Ca4AuO5 (I4/m)

Ca4AuO5 was derived from Ca4AgO5 (I4/m) by replacing Ag by Au.

VASP relaxed the cell in r2SCAN, with PBE PAW potentials (O, Ca_sv, Au), a 520 eV cutoff, Gaussian smearing of 0.1 eV. That geometry also served for RPA@r2SCAN (VASP). A copy was also relaxed with PBEsol (VASP) and the machine-learned potential MACE-MPA-0.

Computing times, on virtual CPUs of a shared Intel Xeon server
Method | k-points | One run
r2SCAN (VASP) | 8×8×8 | not given
r2SCAN (GPAW) | 8×8×8 | 16 min on 8 CPUs
PBEsol (VASP) | 8×8×8 | not given
r2SCAN+D3(BJ) (VASP) | 8×8×8 | not given
SCAN+rVV10 (VASP) | 8×8×8 | not given
RPA@r2SCAN (VASP) | n/a | not given
MACE-MPA-0 | n/a | under 1 s on 1 CPU
One run is the wall time to compute the 10-atom cell from scratch, at fixed geometry with those k-points, plus any analysis of its bands, orbitals and charges, which differs between methods. The RPA's time for a cell covers about twenty starts of its program, on the primitive cell and several k-meshes, which count as one run.

A machine-learned potential finds that this structure, once disturbed, distorts and gains at least 59 meV per atom. The RPA's numerical error is about 5 meV per atom in a crystal with a clear gap and 15 in one without, or at times three times that, so it doesn't resolve smaller differences. The density of states is a broadened average over interpolated bands, and can be 20% or more from the value at the Fermi level itself.

Formation energy (eV/atom): r2SCAN gives −2.533, PBEsol gives −2.393, RPA@r2SCAN gives −2.495, MACE-MPA-0 gives −2.452
Volume per atom (Å³): r2SCAN gives 13.70, PBEsol gives 13.39, MACE-MPA-0 gives 14.14
Density of states at E_F (states/eV per atom): r2SCAN gives 0.45, PBEsol gives 0.46

It has no band gap in r2SCAN, and the states at the Fermi level are mainly O p and Au d. The hybrid HSE06 in the program VASP has no result, as it failed a test of convergence.

At 0 K, MACE-MPA-0 finds it unstable against strain.

data_Ca4AuO5
_symmetry_space_group_name_H-M 'I4/m'
_symmetry_Int_Tables_number 87
_cell_length_a 7.601
_cell_length_b 7.601
_cell_length_c 4.742
_cell_angle_alpha 90
_cell_angle_beta 90
_cell_angle_gamma 90
loop_
_atom_site_label
_atom_site_fract_x
_atom_site_fract_y
_atom_site_fract_z
O1 0 0 0.5
O2 0.3105 0.104 0
Ca1 0.2012 0.3952 0
Au1 0 0 0